Relaxed structures: In2PAs

A uniaxial stress strained In2PAs along [001]. Positive strain is tensile. The atoms and the rest of the lattice relaxed, so that the only stress is the imposed one.

In2PAs (P-4m2), +3% uniaxial strain along [001], relaxed in PBEsol (VASP):
{"group": "P-4m2", "cell": {"a": 4.19, "c": 6.16}, "sites": [["As", "1c", 0.5, 0.5, 0.5], ["In", "2g", 0, 0.5, 0.2418], ["P", "1a", 0, 0, 0]]}

In2PAs (P-4m2), +4.5% uniaxial strain along [001], relaxed in PBEsol (VASP):
{"group": "P-4m2", "cell": {"a": 4.169, "c": 6.249}, "sites": [["As", "1c", 0.5, 0.5, 0.5], ["In", "2g", 0, 0.5, 0.2419], ["P", "1a", 0, 0, 0]]}

In2PAs (P-4m2), +4.5% uniaxial strain along [001], other dimensions held, relaxed in PBEsol (VASP):
{"group": "P-4m2", "cell": {"a": 4.232, "c": 6.249}, "sites": [["As", "1c", 0.5, 0.5, 0.5], ["In", "2g", 0, 0.5, 0.2419], ["P", "1a", 0, 0, 0]]}
